Relaxed structures: Ta4Nb4CN3

One point defect at a time was put into Ta4Nb4CN3: N vacancy (site 1 of 3); N vacancy (site 2 of 3); N interstitial. The perfect cell has 48 atoms. Its lattice was held, and the atoms relaxed.

A neutral N vacancy (site 1 of 3) in Ta4Nb4CN3 (P3m1), 48-atom cell, relaxed in r2SCAN:
{"group": "P3m1", "cell": {"a": 6.226, "c": 19.496}, "sites": [["C", "1a", 0, 0, 0.7501], ["C", "3d", 0.5001, 0.0001, 0.7505], ["N", "1a", 0, 0, 0.2479], ["N", "1a", 0, 0, 0.5004], ["N", "3d", 0.0005, 0.5003, 0.2473], ["N", "3d", 0.5001, 0.0002, 0.0016], ["N", "3d", 0.5004, 0.0007, 0.5005], ["Nb", "1b", "1/3", "2/3", 0.3122], ["Nb", "1b", "1/3", "2/3", 0.8153], ["Nb", "1c", "2/3", "1/3", 0.4366], ["Nb", "1c", "2/3", "1/3", 0.6859], ["Nb", "3d", 0.1667, 0.3334, 0.4367], ["Nb", "3d", 0.1669, 0.3338, 0.6859], ["Nb", "3d", 0.3332, 0.1666, 0.8141], ["Nb", "3d", 0.3338, 0.1669, 0.3115], ["Ta", "1b", "1/3", "2/3", 0.0648], ["Ta", "1b", "1/3", "2/3", 0.5613], ["Ta", "1c", "2/3", "1/3", 0.1849], ["Ta", "1c", "2/3", "1/3", 0.9387], ["Ta", "3d", 0.1662, 0.3323, 0.9392], ["Ta", "3d", 0.1663, 0.3327, 0.1866], ["Ta", "3d", 0.3322, 0.1661, 0.0645], ["Ta", "3d", 0.3333, 0.1667, 0.5618]]}

A neutral N vacancy (site 1 of 3) in Ta4Nb4CN3 (P3m1), 48-atom cell, relaxed in PBEsol:
{"group": "P3m1", "cell": {"a": 6.201, "c": 19.335}, "sites": [["C", "1a", 0, 0, 0.7499], ["C", "3d", 0.0001, 0.5001, 0.7503], ["N", "1a", 0, 0, 0.2486], ["N", "1a", 0, 0, 0.4999], ["N", "3d", 0.0001, 0.5001, 0.0016], ["N", "3d", 0.0005, 0.5003, 0.248], ["N", "3d", 0.5003, 0.0006, 0.4999], ["Nb", "1b", "1/3", "2/3", 0.3118], ["Nb", "1b", "1/3", "2/3", 0.815], ["Nb", "1c", "2/3", "1/3", 0.437], ["Nb", "1c", "2/3", "1/3", 0.6861], ["Nb", "3d", 0.1667, 0.3333, 0.4372], ["Nb", "3d", 0.1669, 0.3339, 0.6861], ["Nb", "3d", 0.3331, 0.1665, 0.8137], ["Nb", "3d", 0.3337, 0.1669, 0.3111], ["Ta", "1b", "1/3", "2/3", 0.0641], ["Ta", "1b", "1/3", "2/3", 0.5606], ["Ta", "1c", "2/3", "1/3", 0.186], ["Ta", "1c", "2/3", "1/3", 0.9396], ["Ta", "3d", 0.1663, 0.3327, 0.1874], ["Ta", "3d", 0.1664, 0.3328, 0.939], ["Ta", "3d", 0.3327, 0.1664, 0.0646], ["Ta", "3d", 0.3333, 0.1667, 0.561]]}

A neutral N vacancy (site 2 of 3) in Ta4Nb4CN3 (P3m1), 48-atom cell, relaxed in r2SCAN:
{"group": "P3m1", "cell": {"a": 6.226, "c": 19.496}, "sites": [["C", "1a", 0, 0, 0.7508], ["C", "3d", 0.0002, 0.5001, 0.7504], ["N", "1a", 0, 0, 0.0016], ["N", "1a", 0, 0, 0.2475], ["N", "3d", 0.0001, 0.5, 0.5004], ["N", "3d", 0.0005, 0.5002, 0.0016], ["N", "3d", 0.5002, 0.0004, 0.2479], ["Nb", "1b", "1/3", "2/3", 0.3126], ["Nb", "1b", "1/3", "2/3", 0.815], ["Nb", "1c", "2/3", "1/3", 0.4364], ["Nb", "1c", "2/3", "1/3", 0.6854], ["Nb", "3d", 0.1666, 0.3331, 0.6868], ["Nb", "3d", 0.1668, 0.3337, 0.4359], ["Nb", "3d", 0.333, 0.1665, 0.3111], ["Nb", "3d", 0.3338, 0.1669, 0.8148], ["Ta", "1b", "1/3", "2/3", 0.0646], ["Ta", "1b", "1/3", "2/3", 0.5613], ["Ta", "1c", "2/3", "1/3", 0.1856], ["Ta", "1c", "2/3", "1/3", 0.9391], ["Ta", "3d", 0.1667, 0.3333, 0.9387], ["Ta", "3d", 0.1669, 0.3338, 0.1862], ["Ta", "3d", 0.3331, 0.1666, 0.5616], ["Ta", "3d", 0.3333, 0.1667, 0.0646]]}

A neutral N vacancy (site 2 of 3) in Ta4Nb4CN3 (P3m1), 48-atom cell, relaxed in PBEsol:
{"group": "P3m1", "cell": {"a": 6.201, "c": 19.335}, "sites": [["C", "1a", 0, 0, 0.7507], ["C", "3d", 0, 0.5, 0.7502], ["N", "1a", 0, 0, 0.0016], ["N", "1a", 0, 0, 0.2483], ["N", "3d", 0.0005, 0.5002, 0.0016], ["N", "3d", 0.5, 0, 0.4998], ["N", "3d", 0.5001, 0.0001, 0.2487], ["Nb", "1b", "1/3", "2/3", 0.3124], ["Nb", "1b", "1/3", "2/3", 0.8145], ["Nb", "1c", "2/3", "1/3", 0.4371], ["Nb", "1c", "2/3", "1/3", 0.6854], ["Nb", "3d", 0.1665, 0.333, 0.6868], ["Nb", "3d", 0.1673, 0.3346, 0.4359], ["Nb", "3d", 0.3328, 0.1664, 0.3108], ["Nb", "3d", 0.3338, 0.1669, 0.8144], ["Ta", "1b", "1/3", "2/3", 0.0642], ["Ta", "1b", "1/3", "2/3", 0.5603], ["Ta", "1c", "2/3", "1/3", 0.1865], ["Ta", "1c", "2/3", "1/3", 0.9396], ["Ta", "3d", 0.1667, 0.3333, 0.9392], ["Ta", "3d", 0.1669, 0.3337, 0.1871], ["Ta", "3d", 0.3333, 0.1666, 0.5613], ["Ta", "3d", 0.3333, 0.1666, 0.0641]]}

A neutral N interstitial in Ta4Nb4CN3 (P3m1), 48-atom cell, relaxed in r2SCAN:
{"group": "P3m1", "cell": {"a": 6.226, "c": 19.496}, "sites": [["C", "1b", "1/3", "2/3", 0.751], ["C", "3d", 0.3337, 0.1669, 0.7511], ["N", "1b", "1/3", "2/3", 0.0008], ["N", "1b", "1/3", "2/3", 0.2405], ["N", "1b", "1/3", "2/3", 0.374], ["N", "1b", "1/3", "2/3", 0.5075], ["N", "3d", 0.3218, 0.1609, 0.2466], ["N", "3d", 0.3319, 0.1659, 0.0008], ["N", "3d", 0.3437, 0.1719, 0.5014], ["Nb", "1a", 0, 0, 0.4409], ["Nb", "1a", 0, 0, 0.6869], ["Nb", "1c", "2/3", "1/3", 0.3067], ["Nb", "1c", "2/3", "1/3", 0.8151], ["Nb", "3d", 0.0007, 0.5003, 0.6872], ["Nb", "3d", 0.003, 0.5015, 0.4367], ["Nb", "3d", 0.1667, 0.3334, 0.8149], ["Nb", "3d", 0.1682, 0.3364, 0.3116], ["Ta", "1a", 0, 0, 0.1824], ["Ta", "1a", 0, 0, 0.9379], ["Ta", "1c", "2/3", "1/3", 0.0637], ["Ta", "1c", "2/3", "1/3", 0.5654], ["Ta", "3d", 0.1656, 0.3312, 0.5629], ["Ta", "3d", 0.1672, 0.3344, 0.0634], ["Ta", "3d", 0.5001, 0.0001, 0.9384], ["Ta", "3d", 0.5011, 0.0023, 0.1851]]}

A neutral N interstitial in Ta4Nb4CN3 (P3m1), 48-atom cell, relaxed in PBEsol:
{"group": "P3m1", "cell": {"a": 6.201, "c": 19.335}, "sites": [["C", "1b", "1/3", "2/3", 0.7509], ["C", "3d", 0.3337, 0.1669, 0.751], ["N", "1b", "1/3", "2/3", 0.0008], ["N", "1b", "1/3", "2/3", 0.2414], ["N", "1b", "1/3", "2/3", 0.3741], ["N", "1b", "1/3", "2/3", 0.5069], ["N", "3d", 0.3242, 0.1621, 0.2473], ["N", "3d", 0.332, 0.166, 0.0008], ["N", "3d", 0.3418, 0.1709, 0.501], ["Nb", "1a", 0, 0, 0.441], ["Nb", "1a", 0, 0, 0.6872], ["Nb", "1c", "2/3", "1/3", 0.3068], ["Nb", "1c", "2/3", "1/3", 0.8147], ["Nb", "3d", 0.0006, 0.5003, 0.6874], ["Nb", "3d", 0.0039, 0.5019, 0.4373], ["Nb", "3d", 0.1667, 0.3334, 0.8146], ["Nb", "3d", 0.1686, 0.3372, 0.311], ["Ta", "1a", 0, 0, 0.1833], ["Ta", "1a", 0, 0, 0.9384], ["Ta", "1c", "2/3", "1/3", 0.0631], ["Ta", "1c", "2/3", "1/3", 0.5646], ["Ta", "3d", 0.1656, 0.3311, 0.5625], ["Ta", "3d", 0.1671, 0.3342, 0.063], ["Ta", "3d", 0.5001, 0.0001, 0.9389], ["Ta", "3d", 0.5011, 0.0023, 0.1856]]}
